Relaxed structures from a DFT study of Sr on Si's site in Si (Fd-3m)

They can include metastable forms and reference structures, such as a clean host or a free molecule. Learned potentials proposed many of the starting structures, and made any amorphous part.

A periodic cell (Si127Sr, charge -1, atomic moments summing to 0.4 μB), relaxed in r2SCAN:
128
Lattice="10.8887 -10.8887 0 10.8887 0 10.8887 0 -10.8887 10.8887" pbc="T T T"
Sr 11.426 -10.059 1.716
Si 7.541 -6.182 2.031
Si 4.785 -3.422 2.014
Si 2.54 -1.177 2.434
Si 9.459 -8.094 2.719
Si 11.554 -13.003 3.44
Si 6.131 -7.488 3.406
Si 3.401 -4.753 3.396
Si 8.75 -10.217 3.475
Si 4.764 -6.121 4.747
Si 7.483 -3.402 4.745
Si 10.218 -11.56 4.756
Si 12.924 -8.856 4.755
Si 7.43 -8.849 4.827
Si 10.211 -6.068 4.829
Si 2.033 -3.438 4.802
Si 4.802 -0.671 4.804
Si 8.849 -12.935 6.108
Si 14.29 -12.928 6.125
Si 11.571 -10.208 6.133
Si 3.408 -7.485 6.12
Si 8.843 -7.482 6.141
Si 6.125 -4.763 6.119
Si 11.571 -15.681 6.153
Si 6.088 -10.211 6.177
Si 10.209 -14.29 7.478
Si 7.492 -11.576 7.481
Si 12.934 -11.571 7.488
Si 4.733 -8.851 7.512
Si 10.208 -8.844 7.491
Si 15.654 -8.846 7.479
Si 2.043 -6.147 7.492
Si 7.483 -6.121 7.495
Si 12.938 -6.131 7.479
Si 4.764 -3.402 7.484
Si 10.213 -3.37 7.513
Si 7.511 -0.684 7.492
Si 8.852 -15.654 8.838
Si 14.296 -15.661 8.845
Si 6.141 -12.943 8.841
Si 11.57 -12.934 8.847
Si 17.023 -12.935 8.845
Si 8.85 -10.214 8.848
Si 14.297 -10.208 8.847
Si 11.576 -7.487 8.848
Si 11.62 -18.414 8.854
Si 3.362 -10.176 8.871
Si 6.114 -7.483 8.853
Si 8.844 -4.753 8.853
Si 10.249 -17.015 10.158
Si 7.487 -14.308 10.21
Si 12.934 -14.297 10.203
Si 10.211 -11.573 10.207
Si 15.66 -11.572 10.203
Si 4.78 -11.546 10.164
Si 18.378 -8.888 10.156
Si 7.485 -8.847 10.201
Si 12.935 -8.849 10.206
Si 4.766 -6.119 10.223
Si 10.209 -6.122 10.201
Si 15.67 -6.126 10.209
Si 7.482 -3.405 10.223
Si 12.909 -3.418 10.163
Si 1.968 -8.92 10.257
Si 10.284 -0.603 10.261
Si 8.853 -18.38 11.452
Si 14.264 -18.399 11.494
Si 3.472 -12.999 11.463
Si 19.761 -12.902 11.494
Si 6.152 -15.682 11.584
Si 11.564 -15.655 11.565
Si 17.014 -15.652 11.563
Si 8.848 -12.939 11.567
Si 14.295 -12.933 11.565
Si 6.13 -10.215 11.564
Si 11.573 -10.212 11.571
Si 17.016 -10.201 11.564
Si 8.849 -7.487 11.563
Si 14.3 -7.486 11.566
Si 11.577 -4.768 11.564
Si 12.944 -17.023 12.896
Si 10.205 -14.296 12.932
Si 15.656 -14.292 12.928
Si 7.489 -11.575 12.925
Si 12.936 -11.575 12.929
Si 18.386 -11.58 12.895
Si 4.759 -8.83 12.887
Si 10.21 -8.847 12.925
Si 15.656 -8.844 12.931
Si 7.487 -6.125 12.923
Si 12.937 -6.127 12.925
Si 10.193 -3.396 12.887
Si 14.368 -21.082 14.329
Si 17.013 -18.384 14.279
Si 8.848 -15.662 14.295
Si 14.285 -15.658 14.284
Si 19.746 -15.65 14.279
Si 6.115 -12.927 14.285
Si 11.57 -12.936 14.292
Si 17.021 -12.921 14.283
Si 8.85 -10.213 14.288
Si 14.296 -10.209 14.291
Si 11.575 -7.488 14.288
Si 11.582 -18.276 14.366
Si 15.657 -17.015 15.635
Si 18.377 -14.294 15.634
Si 7.489 -8.851 15.647
Si 10.213 -6.126 15.647
Si 12.931 -14.295 15.655
Si 10.213 -11.57 15.65
Si 15.657 -11.569 15.655
Si 12.932 -8.851 15.65
Si 17.045 -21.097 17.044
Si 14.298 -18.376 16.996
Si 19.746 -18.384 17.009
Si 17.018 -15.656 17.005
Si 8.846 -12.936 17.007
Si 14.289 -12.927 17.014
Si 11.573 -10.211 17.017
Si 11.573 -15.614 17.067
Si 18.382 -17.019 18.362
Si 15.656 -14.295 18.365
Si 12.932 -11.57 18.385
Si 10.214 -8.851 18.381
Si 19.776 -21.147 19.742
Si 17.017 -18.377 19.728
Si 14.304 -15.67 19.728
Si 11.537 -12.888 19.762

A periodic cell (Si53Sr, charge -1, atomic moments summing to 0.4 μB), relaxed in r2SCAN:
54
Lattice="8.1665 -8.1665 0 8.1665 0 8.1665 0 -8.1665 8.1665" pbc="T T T"
Si 2.039 -0.713 1.971
Si 4.771 -3.482 2.074
Si 6.879 -5.573 2.629
Si 8.898 -10.199 3.372
Si 6.103 -7.576 3.459
Si 3.407 -4.829 3.471
Si 7.531 -8.889 4.742
Si 10.229 -6.183 4.752
Si 2.033 -3.415 4.759
Si 7.511 -3.38 4.844
Si 4.758 -0.688 4.751
Si 4.73 -6.21 4.855
Si 8.812 -12.913 6.067
Si 6.122 -10.224 6.112
Si 11.587 -10.242 6.125
Si 8.847 -7.51 6.132
Si 3.393 -7.591 6.192
Si 6.128 -4.798 6.155
Si 2.745 -5.455 6.782
Si 12.926 -6.193 7.437
Si 7.495 -11.569 7.469
Si 4.766 -8.927 7.53
Si 10.23 -8.869 7.469
Si 7.501 -6.148 7.501
Si 4.84 -3.36 7.503
Si 10.215 -3.415 7.496
Si 7.604 -0.548 7.539
Si 6.089 -12.937 8.771
Si 14.393 -10.138 8.795
Sr 8.994 -14.662 8.937
Si 11.68 -12.861 8.864
Si 3.404 -10.27 8.909
Si 8.853 -10.21 8.852
Si 6.129 -7.52 8.856
Si 11.574 -7.508 8.858
Si 8.86 -4.781 8.867
Si 10.231 -11.562 10.209
Si 7.48 -8.878 10.233
Si 12.963 -8.874 10.177
Si 4.763 -6.157 10.217
Si 10.219 -6.146 10.222
Si 7.504 -3.379 10.191
Si 11.551 -15.733 11.539
Si 14.315 -12.944 11.542
Si 6.125 -10.255 11.599
Si 11.591 -10.207 11.585
Si 8.855 -7.511 11.589
Si 8.887 -12.879 11.656
Si 12.942 -11.607 12.916
Si 7.457 -6.16 12.925
Si 10.2 -8.889 12.954
Si 14.309 -15.743 14.292
Si 11.563 -12.954 14.29
Si 8.825 -10.175 14.377

A periodic cell (Si53Sr, charge -1, atomic moments summing to 0.4 μB), relaxed in r2SCAN:
54
Lattice="8.1665 -8.1665 0 8.1665 0 8.1665 0 -8.1665 8.1665" pbc="T T T"
Si 7.591 -6.211 1.932
Si 4.889 -3.523 2.048
Si 2.887 -1.498 2.927
Si 6.141 -7.403 3.367
Si 3.42 -4.757 3.436
Si 8.795 -10.191 3.459
Si 4.687 -0.686 4.719
Si 7.449 -8.776 4.75
Si 4.756 -6.134 4.78
Si 10.145 -6.064 4.752
Si 2.049 -3.366 4.77
Si 7.494 -3.39 4.769
Si 8.834 -12.864 6.106
Si 6.089 -10.154 6.122
Si 8.83 -7.454 6.135
Si 6.102 -4.734 6.135
Si 11.555 -10.184 6.178
Si 3.338 -7.386 6.176
Si 7.258 -0.668 7.349
Si 7.455 -11.531 7.463
Si 4.725 -8.794 7.496
Si 10.186 -8.817 7.505
Si 7.463 -6.095 7.493
Si 12.894 -6.077 7.468
Si 1.958 -6.003 7.479
Si 4.75 -3.383 7.516
Si 10.172 -3.356 7.504
Si 6.213 -13.01 8.827
Si 11.52 -12.889 8.812
Si 14.246 -10.167 8.836
Si 3.553 -10.343 8.872
Si 8.813 -10.184 8.854
Si 6.103 -7.459 8.87
Si 11.549 -7.444 8.853
Si 8.828 -4.736 8.87
Sr 1.321 -8.318 9.088
Si 10.183 -11.539 10.21
Si 7.462 -8.83 10.227
Si 12.917 -8.794 10.218
Si 4.718 -6.074 10.178
Si 10.2 -6.092 10.231
Si 7.466 -3.343 10.194
Si 8.789 -12.926 11.523
Si 11.527 -15.562 11.578
Si 14.251 -12.878 11.559
Si 6.12 -10.215 11.595
Si 11.521 -10.142 11.57
Si 8.814 -7.447 11.589
Si 12.887 -11.508 12.916
Si 7.448 -6.065 12.919
Si 10.179 -8.788 12.966
Si 14.181 -15.602 14.22
Si 11.528 -12.876 14.285
Si 8.786 -10.149 14.312

A periodic cell (Si53Sr, charge +1, atomic moments summing to 0.4 μB), relaxed in r2SCAN:
54
Lattice="8.1665 -8.1665 0 8.1665 0 8.1665 0 -8.1665 8.1665" pbc="T T T"
Sr 7.793 -7.748 0.561
Si 4.821 -3.397 2.029
Si 2.159 -0.675 1.96
Si 7.334 -5.694 2.487
Si 8.92 -10.191 3.307
Si 6.155 -7.501 3.428
Si 3.448 -4.774 3.357
Si 7.586 -8.853 4.713
Si 4.78 -6.134 4.735
Si 2.057 -3.438 4.707
Si 4.695 -0.67 4.651
Si 10.281 -6.091 4.783
Si 7.426 -3.231 4.907
Si 8.94 -13.008 6.123
Si 6.242 -10.224 6.086
Si 11.587 -10.241 6.063
Si 3.466 -7.484 6.133
Si 8.914 -7.485 6.094
Si 6.14 -4.799 6.119
Si 6.941 -1.463 6.685
Si 7.603 -11.589 7.445
Si 4.875 -8.855 7.423
Si 10.268 -8.866 7.435
Si 7.547 -6.138 7.444
Si 4.667 -3.531 7.444
Si 2.03 -6.288 7.526
Si 13.062 -6.18 7.479
Si 10.368 -3.443 7.491
Si 11.512 -13.034 8.832
Si 6.209 -12.896 8.831
Si 14.23 -10.385 8.761
Si 3.524 -10.185 8.809
Si 8.915 -10.206 8.825
Si 6.188 -7.487 8.815
Si 11.629 -7.505 8.799
Si 8.923 -4.779 8.789
Si 13.013 -8.851 10.131
Si 7.555 -3.42 10.134
Si 10.277 -11.548 10.184
Si 7.548 -8.845 10.163
Si 4.821 -6.122 10.16
Si 10.275 -6.137 10.154
Si 11.551 -15.588 11.49
Si 14.369 -12.944 11.517
Si 6.151 -10.155 11.53
Si 11.687 -10.215 11.534
Si 8.921 -7.5 11.518
Si 8.973 -12.762 11.713
Si 13.048 -11.576 12.89
Si 10.338 -8.816 12.853
Si 7.567 -6.141 12.874
Si 14.29 -15.704 14.118
Si 11.727 -12.947 14.279
Si 9.118 -10.18 14.302

A periodic cell (Si127Sr, charge +1, atomic moments summing to 0.4 μB), relaxed in r2SCAN:
128
Lattice="10.8887 -10.8887 0 10.8887 0 10.8887 0 -10.8887 10.8887" pbc="T T T"
Sr 10.553 -10.349 0.693
Si 7.426 -6.082 2.063
Si 4.754 -3.39 2.063
Si 2.127 -0.702 2.07
Si 9.778 -8.311 2.587
Si 11.574 -12.904 3.386
Si 6.091 -7.479 3.415
Si 3.38 -4.751 3.409
Si 8.766 -10.211 3.495
Si 10.217 -11.562 4.775
Si 12.953 -8.853 4.8
Si 7.411 -8.829 4.824
Si 4.737 -6.113 4.774
Si 10.192 -6.093 4.8
Si 2.016 -3.4 4.772
Si 7.477 -3.394 4.771
Si 4.74 -0.679 4.758
Si 11.549 -15.651 6.134
Si 8.843 -12.924 6.132
Si 14.268 -12.923 6.124
Si 11.561 -10.195 6.142
Si 3.384 -7.479 6.139
Si 8.833 -7.481 6.141
Si 6.111 -4.758 6.127
Si 6.082 -10.214 6.169
Si 7.406 -0.683 7.438
Si 10.202 -14.284 7.495
Si 7.484 -11.563 7.492
Si 12.917 -11.566 7.494
Si 4.742 -8.836 7.504
Si 10.196 -8.839 7.497
Si 15.643 -8.841 7.504
Si 2.014 -6.128 7.496
Si 7.469 -6.119 7.491
Si 12.919 -6.117 7.498
Si 4.735 -3.407 7.482
Si 10.198 -3.391 7.499
Si 16.978 -12.932 8.845
Si 11.608 -18.413 8.894
Si 8.848 -15.652 8.861
Si 14.27 -15.659 8.853
Si 6.129 -12.928 8.853
Si 11.557 -12.922 8.86
Si 3.392 -10.174 8.88
Si 8.836 -10.2 8.858
Si 14.273 -10.201 8.857
Si 6.111 -7.481 8.859
Si 11.56 -7.481 8.856
Si 8.836 -4.768 8.856
Si 9.638 -1.336 9.57
Si 10.235 -17.009 10.206
Si 7.484 -14.288 10.217
Si 12.92 -14.287 10.21
Si 4.771 -11.557 10.198
Si 10.195 -11.563 10.216
Si 15.625 -11.573 10.208
Si 18.37 -8.866 10.233
Si 7.477 -8.839 10.215
Si 12.913 -8.845 10.216
Si 4.729 -6.143 10.215
Si 10.197 -6.126 10.212
Si 15.65 -6.135 10.217
Si 7.399 -3.465 10.196
Si 12.96 -3.422 10.236
Si 2.017 -8.924 10.286
Si 14.266 -18.401 11.556
Si 8.799 -18.3 11.565
Si 16.956 -15.69 11.585
Si 6.09 -15.625 11.567
Si 11.559 -15.636 11.584
Si 19.632 -13.037 11.579
Si 3.424 -12.918 11.566
Si 8.837 -12.924 11.582
Si 14.272 -12.926 11.582
Si 6.118 -10.202 11.577
Si 11.553 -10.204 11.58
Si 16.975 -10.206 11.574
Si 8.837 -7.482 11.579
Si 14.274 -7.484 11.575
Si 11.562 -4.768 11.57
Si 12.954 -16.985 12.908
Si 10.197 -14.281 12.94
Si 15.642 -14.282 12.933
Si 7.479 -11.559 12.936
Si 12.912 -11.565 12.938
Si 18.345 -11.555 12.922
Si 4.768 -8.827 12.93
Si 10.196 -8.841 12.939
Si 15.627 -8.841 12.94
Si 7.476 -6.119 12.932
Si 12.918 -6.121 12.938
Si 10.211 -3.405 12.932
Si 14.299 -21.075 14.289
Si 17.014 -18.365 14.303
Si 8.837 -15.642 14.3
Si 14.291 -15.64 14.31
Si 19.725 -15.647 14.297
Si 6.12 -12.916 14.3
Si 11.559 -12.928 14.305
Si 17.011 -12.933 14.307
Si 8.838 -10.204 14.302
Si 14.275 -10.209 14.301
Si 11.559 -7.484 14.3
Si 11.667 -18.286 14.376
Si 15.653 -17.007 15.661
Si 12.919 -14.286 15.664
Si 18.375 -14.289 15.663
Si 10.198 -11.565 15.656
Si 15.645 -11.563 15.655
Si 7.478 -8.843 15.659
Si 12.922 -8.84 15.658
Si 10.197 -6.123 15.656
Si 16.961 -21.077 16.989
Si 14.296 -18.355 17.039
Si 19.73 -18.376 17.026
Si 11.56 -15.639 17.035
Si 17.011 -15.649 17.027
Si 8.835 -12.917 17.021
Si 14.292 -12.93 17.02
Si 11.561 -10.207 17.013
Si 18.38 -17.01 18.384
Si 15.653 -14.287 18.384
Si 12.96 -11.529 18.363
Si 10.227 -8.837 18.383
Si 19.667 -21.096 19.651
Si 17.024 -18.374 19.746
Si 14.302 -15.662 19.741
Si 11.675 -12.967 19.699

A periodic cell (Si53Sr, charge +1, atomic moments summing to 0.4 μB), relaxed in r2SCAN:
54
Lattice="8.1665 -8.1665 0 8.1665 0 8.1665 0 -8.1665 8.1665" pbc="T T T"
Sr 8.088 -8.009 0.931
Si 4.855 -3.408 2.091
Si 2.382 -0.894 2.247
Si 7.166 -5.67 2.457
Si 8.883 -10.235 3.407
Si 3.434 -4.762 3.403
Si 6.077 -7.49 3.462
Si 7.541 -8.827 4.741
Si 4.729 -6.13 4.816
Si 10.254 -6.124 4.781
Si 2.064 -3.427 4.775
Si 7.517 -3.341 4.848
Si 4.824 -0.671 4.81
Si 6.179 -10.195 6.103
Si 11.594 -10.22 6.122
Si 8.885 -7.48 6.125
Si 6.141 -4.774 6.137
Si 8.922 -12.97 6.154
Si 3.379 -7.467 6.189
Si 6.898 -1.343 6.805
Si 7.566 -11.545 7.446
Si 10.241 -8.853 7.469
Si 4.825 -8.827 7.459
Si 7.517 -6.13 7.477
Si 12.971 -6.128 7.504
Si 4.664 -3.529 7.484
Si 10.293 -3.426 7.523
Si 1.901 -6.286 7.566
Si 11.476 -13.055 8.826
Si 6.182 -12.892 8.786
Si 14.179 -10.357 8.82
Si 3.53 -10.231 8.823
Si 8.884 -10.197 8.849
Si 11.585 -7.482 8.837
Si 8.887 -4.777 8.838
Si 6.165 -7.486 8.851
Si 10.247 -11.566 10.179
Si 7.531 -8.836 10.2
Si 12.944 -8.848 10.176
Si 4.792 -6.121 10.182
Si 10.245 -6.122 10.207
Si 7.519 -3.411 10.175
Si 11.643 -15.611 11.606
Si 8.947 -12.863 11.638
Si 14.32 -12.927 11.553
Si 6.194 -10.169 11.602
Si 11.608 -10.218 11.566
Si 8.886 -7.484 11.567
Si 12.982 -11.562 12.918
Si 10.273 -8.823 12.912
Si 7.549 -6.091 12.904
Si 14.345 -15.587 14.274
Si 11.636 -12.927 14.292
Si 9.002 -10.199 14.325

A periodic cell (Si127Sr, charge +1, atomic moments summing to 0.4 μB), relaxed in r2SCAN:
128
Lattice="10.8887 -10.8887 0 10.8887 0 10.8887 0 -10.8887 10.8887" pbc="T T T"
Sr 10.759 -10.61 0.85
Si 7.469 -6.112 2.064
Si 4.788 -3.418 2.065
Si 2.286 -0.854 2.222
Si 9.851 -8.39 2.493
Si 11.575 -12.949 3.422
Si 6.11 -7.491 3.411
Si 3.396 -4.765 3.411
Si 8.778 -10.211 3.483
Si 10.221 -11.564 4.774
Si 12.95 -8.853 4.808
Si 7.424 -8.84 4.824
Si 4.754 -6.127 4.775
Si 10.204 -6.098 4.809
Si 2.034 -3.427 4.793
Si 7.492 -3.403 4.782
Si 4.772 -0.684 4.786
Si 11.561 -15.669 6.147
Si 8.849 -12.931 6.127
Si 14.281 -12.93 6.134
Si 11.569 -10.206 6.145
Si 3.397 -7.491 6.139
Si 8.846 -7.494 6.143
Si 6.123 -4.768 6.133
Si 6.09 -10.222 6.169
Si 10.208 -14.29 7.492
Si 7.49 -11.573 7.492
Si 12.926 -11.572 7.499
Si 4.741 -8.854 7.513
Si 10.206 -8.852 7.504
Si 15.654 -8.847 7.507
Si 2.03 -6.141 7.499
Si 7.478 -6.135 7.495
Si 12.928 -6.124 7.504
Si 4.748 -3.415 7.49
Si 10.201 -3.395 7.515
Si 7.448 -0.681 7.473
Si 11.617 -18.41 8.887
Si 8.852 -15.653 8.858
Si 14.28 -15.668 8.858
Si 6.133 -12.933 8.856
Si 11.567 -12.934 8.859
Si 16.991 -12.939 8.851
Si 3.375 -10.172 8.894
Si 8.843 -10.212 8.861
Si 14.286 -10.209 8.86
Si 6.113 -7.494 8.862
Si 11.568 -7.489 8.862
Si 8.839 -4.781 8.862
Si 9.636 -1.328 9.566
Si 10.243 -17.009 10.194
Si 7.492 -14.292 10.219
Si 12.928 -14.296 10.214
Si 4.777 -11.551 10.195
Si 10.207 -11.572 10.216
Si 15.637 -11.581 10.214
Si 7.482 -8.85 10.217
Si 12.925 -8.853 10.22
Si 18.375 -8.868 10.234
Si 4.716 -6.171 10.223
Si 10.2 -6.137 10.218
Si 15.661 -6.142 10.22
Si 7.387 -3.495 10.201
Si 12.96 -3.435 10.239
Si 1.952 -8.948 10.294
Si 14.238 -18.432 11.548
Si 8.831 -18.328 11.542
Si 3.468 -12.958 11.549
Si 6.126 -15.655 11.574
Si 16.946 -15.715 11.59
Si 11.566 -15.647 11.584
Si 19.618 -13.06 11.565
Si 8.847 -12.931 11.584
Si 14.282 -12.937 11.583
Si 6.127 -10.211 11.584
Si 11.564 -10.214 11.583
Si 16.991 -10.214 11.575
Si 8.84 -7.492 11.584
Si 14.287 -7.491 11.58
Si 11.568 -4.781 11.576
Si 12.958 -16.997 12.912
Si 10.21 -14.287 12.942
Si 15.646 -14.295 12.94
Si 7.49 -11.567 12.94
Si 12.925 -11.575 12.941
Si 18.358 -11.565 12.921
Si 10.204 -8.851 12.94
Si 15.641 -8.853 12.941
Si 4.77 -8.829 12.921
Si 7.479 -6.129 12.939
Si 12.928 -6.132 12.941
Si 10.212 -3.414 12.925
Si 14.341 -21.062 14.33
Si 17.016 -18.377 14.306
Si 19.733 -15.654 14.298
Si 8.853 -15.648 14.304
Si 14.29 -15.648 14.314
Si 6.136 -12.927 14.308
Si 11.568 -12.933 14.31
Si 17.019 -12.939 14.302
Si 8.846 -10.21 14.306
Si 14.285 -10.216 14.303
Si 11.567 -7.494 14.301
Si 11.659 -18.294 14.376
Si 15.655 -17.014 15.663
Si 12.925 -14.292 15.671
Si 18.38 -14.295 15.659
Si 10.207 -11.57 15.662
Si 15.654 -11.573 15.655
Si 7.485 -8.85 15.664
Si 12.931 -8.85 15.661
Si 10.208 -6.129 15.655
Si 16.995 -21.088 17.019
Si 14.303 -18.364 17.045
Si 19.739 -18.378 17.025
Si 17.017 -15.655 17.027
Si 11.569 -15.645 17.045
Si 8.847 -12.92 17.032
Si 14.298 -12.933 17.024
Si 11.568 -10.212 17.019
Si 18.385 -17.015 18.383
Si 15.659 -14.291 18.384
Si 12.964 -11.537 18.37
Si 10.238 -8.83 18.38
Si 19.705 -21.071 19.682
Si 17.032 -18.38 19.749
Si 14.311 -15.667 19.745
Si 11.678 -12.967 19.712

A periodic cell (Si53Sr, charge +1, atomic moments summing to 0.4 μB), relaxed in r2SCAN:
54
Lattice="8.1665 -8.1665 0 8.1665 0 8.1665 0 -8.1665 8.1665" pbc="T T T"
Si 4.779 -3.475 2.07
Si 2.165 -0.909 2.126
Si 7.029 -5.855 2.484
Si 8.782 -10.209 3.394
Si 3.344 -4.789 3.406
Si 5.995 -7.559 3.531
Si 10.2 -6.182 4.73
Si 2.023 -3.369 4.731
Si 4.786 -0.681 4.73
Si 7.461 -8.873 4.791
Si 7.489 -3.374 4.782
Si 4.599 -6.066 4.932
Si 8.85 -12.938 6.034
Si 6.133 -10.302 6.125
Si 11.589 -10.206 6.094
Si 8.842 -7.513 6.117
Si 6.141 -4.749 6.148
Si 3.364 -7.693 6.178
Si 2.8 -5.509 6.725
Si 12.923 -6.207 7.436
Si 10.2 -3.467 7.445
Si 7.527 -11.638 7.491
Si 4.798 -8.957 7.516
Si 10.223 -8.867 7.455
Si 7.495 -6.144 7.467
Si 4.897 -3.26 7.476
Si 7.633 -0.566 7.52
Si 6.096 -12.993 8.798
Si 11.743 -12.807 8.79
Si 3.418 -10.334 8.827
Si 8.856 -10.22 8.82
Si 14.41 -10.085 8.839
Si 6.139 -7.522 8.816
Si 11.565 -7.516 8.843
Si 8.844 -4.79 8.84
Sr 9.281 -14.758 8.925
Si 10.215 -11.591 10.154
Si 7.492 -8.875 10.184
Si 12.92 -8.865 10.202
Si 10.199 -6.158 10.184
Si 4.781 -6.144 10.153
Si 7.479 -3.411 10.171
Si 11.578 -15.675 11.521
Si 14.3 -12.957 11.534
Si 6.132 -10.227 11.548
Si 8.852 -7.52 11.549
Si 8.861 -12.9 11.612
Si 11.575 -10.262 11.557
Si 12.933 -11.629 12.905
Si 10.179 -8.925 12.89
Si 7.479 -6.165 12.89
Si 14.337 -15.713 14.282
Si 11.569 -12.99 14.259
Si 8.832 -10.207 14.333

A periodic cell (Si127Sr, charge +1, atomic moments summing to 0.4 μB), relaxed in r2SCAN:
128
Lattice="10.8887 -10.8887 0 10.8887 0 10.8887 0 -10.8887 10.8887" pbc="T T T"
Si 7.456 -6.088 2.065
Si 4.762 -3.412 2.066
Si 2.132 -0.839 2.15
Si 9.72 -8.477 2.533
Si 11.536 -12.961 3.426
Si 6.118 -7.489 3.416
Si 3.388 -4.766 3.417
Si 8.747 -10.303 3.504
Si 10.205 -11.597 4.808
Si 12.925 -8.859 4.783
Si 7.444 -8.842 4.817
Si 4.758 -6.123 4.773
Si 10.19 -6.063 4.821
Si 2.043 -3.392 4.775
Si 7.478 -3.386 4.774
Si 4.774 -0.666 4.784
Si 11.55 -15.612 6.116
Si 14.286 -12.911 6.133
Si 11.555 -10.208 6.145
Si 3.391 -7.482 6.137
Si 8.845 -7.483 6.143
Si 6.123 -4.76 6.13
Si 8.823 -12.946 6.157
Si 6.106 -10.211 6.158
Si 10.199 -14.291 7.511
Si 7.476 -11.569 7.506
Si 12.926 -11.56 7.5
Si 4.751 -8.848 7.504
Si 10.202 -8.843 7.504
Si 15.646 -8.847 7.499
Si 2.043 -6.062 7.45
Si 7.487 -6.115 7.494
Si 12.924 -6.126 7.498
Si 4.773 -3.381 7.484
Si 10.2 -3.391 7.506
Si 7.492 -0.664 7.495
Si 11.559 -18.322 8.774
Si 14.296 -15.623 8.846
Si 3.436 -10.316 8.818
Si 8.841 -15.67 8.863
Si 6.132 -12.953 8.861
Si 11.563 -12.921 8.86
Si 17.022 -12.915 8.857
Si 8.842 -10.208 8.861
Si 14.286 -10.204 8.865
Si 6.132 -7.483 8.857
Si 11.564 -7.483 8.864
Si 8.842 -4.755 8.865
Si 2.715 -8.257 9.548
Si 10.226 -17.013 10.233
Si 7.497 -14.297 10.226
Si 12.935 -14.273 10.212
Si 4.787 -11.601 10.239
Si 10.208 -11.56 10.22
Si 15.651 -11.565 10.216
Si 18.368 -8.881 10.204
Si 7.493 -8.839 10.217
Si 12.925 -8.844 10.221
Si 10.202 -6.121 10.217
Si 15.646 -6.13 10.223
Si 4.842 -6.033 10.195
Si 7.513 -3.363 10.22
Si 12.91 -3.413 10.2
Si 10.288 -0.633 10.282
Sr 11.846 -20.182 11.623
Si 8.787 -18.348 11.558
Si 14.412 -18.266 11.57
Si 6.107 -15.639 11.573
Si 11.571 -15.627 11.578
Si 17.06 -15.591 11.588
Si 3.406 -12.973 11.561
Si 8.846 -12.92 11.58
Si 14.291 -12.921 11.585
Si 19.771 -12.895 11.553
Si 6.134 -10.206 11.574
Si 11.564 -10.2 11.586
Si 17.002 -10.208 11.59
Si 8.844 -7.477 11.585
Si 14.283 -7.485 11.587
Si 11.563 -4.765 11.583
Si 12.924 -16.996 12.925
Si 10.207 -14.274 12.941
Si 15.647 -14.288 12.941
Si 7.486 -11.562 12.942
Si 12.927 -11.562 12.939
Si 18.352 -11.599 12.918
Si 4.771 -8.851 12.931
Si 10.202 -8.841 12.942
Si 15.643 -8.845 12.944
Si 7.481 -6.115 12.937
Si 12.921 -6.125 12.941
Si 10.187 -3.408 12.926
Si 14.286 -21.1 14.298
Si 17.014 -18.371 14.302
Si 14.296 -15.658 14.312
Si 19.73 -15.655 14.307
Si 8.843 -15.629 14.302
Si 6.116 -12.918 14.299
Si 11.57 -12.921 14.305
Si 17 -12.934 14.317
Si 8.845 -10.202 14.305
Si 14.285 -10.206 14.307
Si 11.561 -7.481 14.307
Si 11.573 -18.31 14.377
Si 15.652 -17.023 15.666
Si 12.923 -14.294 15.657
Si 18.364 -14.301 15.665
Si 10.202 -11.567 15.662
Si 15.642 -11.564 15.668
Si 7.484 -8.843 15.664
Si 12.925 -8.842 15.658
Si 10.205 -6.119 15.666
Si 17.016 -21.085 17.033
Si 14.286 -18.374 17.029
Si 19.737 -18.375 17.029
Si 17.007 -15.656 17.034
Si 8.843 -12.923 17.029
Si 14.285 -12.939 17.021
Si 11.568 -10.206 17.017
Si 11.573 -15.623 17.055
Si 18.368 -17.026 18.387
Si 15.643 -14.296 18.387
Si 12.89 -11.605 18.369
Si 10.193 -8.873 18.385
Si 14.287 -15.66 19.749
Si 19.766 -21.143 19.78
Si 17.009 -18.38 19.755
Si 11.527 -12.919 19.774

A periodic cell (Si53Sr, charge +2), relaxed in HSE06:
54
Lattice="8.1665 -8.1665 0 8.1665 0 8.1665 0 -8.1665 8.1665" pbc="T T T"
Sr 8.855 -7.481 1.818
Si 4.773 -3.389 2.095
Si 6.915 -5.551 2.458
Si 2.62 -1.251 2.459
Si 8.856 -10.312 3.449
Si 6.019 -7.477 3.447
Si 3.389 -4.777 3.407
Si 7.522 -8.811 4.731
Si 10.183 -6.149 4.722
Si 4.712 -6.09 4.828
Si 2.076 -3.456 4.831
Si 7.472 -3.332 4.825
Si 4.835 -0.693 4.825
Si 8.817 -12.986 6.125
Si 6.13 -10.204 6.053
Si 11.602 -10.218 6.148
Si 3.349 -7.514 6.123
Si 8.855 -7.478 6.13
Si 6.113 -4.731 6.148
Si 7.523 -11.518 7.423
Si 4.815 -8.81 7.422
Si 1.897 -6.272 7.431
Si 12.895 -6.139 7.424
Si 10.191 -3.438 7.421
Si 7.631 -0.532 7.41
Si 10.228 -8.845 7.46
Si 7.488 -6.105 7.458
Si 4.775 -3.39 7.537
Si 6.07 -12.856 8.7
Si 3.473 -10.26 8.697
Si 11.489 -13.012 8.755
Si 8.851 -10.185 8.823
Si 14.388 -10.111 8.763
Si 6.148 -7.481 8.822
Si 11.565 -7.471 8.826
Si 8.86 -4.766 8.825
Si 10.217 -11.574 10.124
Si 12.952 -8.835 10.132
Si 4.76 -6.117 10.125
Si 7.497 -3.379 10.133
Si 7.503 -8.83 10.178
Si 10.212 -6.118 10.181
Si 14.288 -12.912 11.491
Si 11.587 -10.211 11.49
Si 8.857 -7.476 11.541
Si 11.688 -15.649 11.601
Si 8.851 -12.813 11.6
Si 6.162 -10.17 11.572
Si 12.938 -11.561 12.848
Si 10.242 -8.852 12.843
Si 7.48 -6.092 12.844
Si 11.576 -12.923 14.212
Si 14.361 -15.592 14.283
Si 8.906 -10.136 14.283
